Crystal record: B2S2Te (I41md)

B2S2Te was derived from Ga2S2Te (I41md) by replacing Ga by B.

PBE: plane-wave DFT (VASP), gave the structure
PET-OMat-S: machine-learned potential, relaxed for itself

Computing times, on virtual CPUs of a shared server
Method | k-points | One run
PBE (VASP) | 6×6×6 | 88 s on 1 CPU
PET-OMat-S | n/a | under 1 s on 1 CPU
One run is the wall time to compute the 10-atom cell from scratch, at fixed geometry with those k-points, plus any analysis of its bands, orbitals and charges, which differs between methods.

Spin-orbit coupling is left out of the properties listed below, though the crystal holds Te. The formation energy's elemental references include the S8 molecule.

Property | PBE | PET-OMat-S
Band gap (eV) | 1.81 | n/a
Formation energy (eV/atom) | −0.133 | −0.133
Volume per atom (Å³) | 17.07 | 17.06
Bulk modulus (GPa) | n/a | 74
Harmonic-mean electron mass (m_e) | 0.949 | n/a

In PBE the gap is nearly direct; the valence edge is mainly Te p and S p; the conduction edge is mainly B p and Te p.

At 0 K, PET-OMat-S finds no imaginary vibration in a supercell of 80 atoms.

data_B2S2Te
_symmetry_space_group_name_H-M 'I41md'
_symmetry_Int_Tables_number 109
_cell_length_a 6.252
_cell_length_b 6.252
_cell_length_c 8.735
_cell_angle_alpha 90
_cell_angle_beta 90
_cell_angle_gamma 90
loop_
_atom_site_label
_atom_site_fract_x
_atom_site_fract_y
_atom_site_fract_z
S1 0.2302 0 0.131
B1 0 0.2126 0.1621
Te1 0 0 0.7554

B has 3 S at 1.94 to 1.98 and 1 Te at 2.26 Å.